Relaxed structures: HfTiO4

In HfTiO4, a fraction x of the Ti atoms was replaced by Ge. Every composition used one cell of 12 atoms with 2 of these sites, and the atoms and the lattice relaxed.

Hf2TiGeO8 (P2), relaxed in PBE (VASP):
{"group": "P2", "cell": {"a": 5.465, "b": 5.478, "c": 5.775, "beta": 117.97}, "sites": [["Ge", "1b", 0, 0.6217, 0.5], ["Hf", "1c", 0.5, 0.8699, 0], ["Hf", "1d", 0.5, 0.1305, 0.5], ["O", "2e", 0.1899, 0.6161, 0.8935], ["O", "2e", 0.196, 0.3867, 0.4093], ["O", "2e", 0.2829, 0.8634, 0.5838], ["O", "2e", 0.2897, 0.1327, 0.092], ["Ti", "1a", 0, 0.3804, 0]]}

HfGeO4 (P2/c), relaxed in PBE (VASP):
{"group": "P2/c", "cell": {"a": 5.457, "b": 5.475, "c": 5.698, "beta": 118.36}, "sites": [["Ge", "2e", 0, 0.3841, 0.25], ["Hf", "2f", 0.5, 0.1275, 0.75], ["O", "4g", 0.193, 0.3841, 0.6529], ["O", "4g", 0.2832, 0.1387, 0.3329]]}
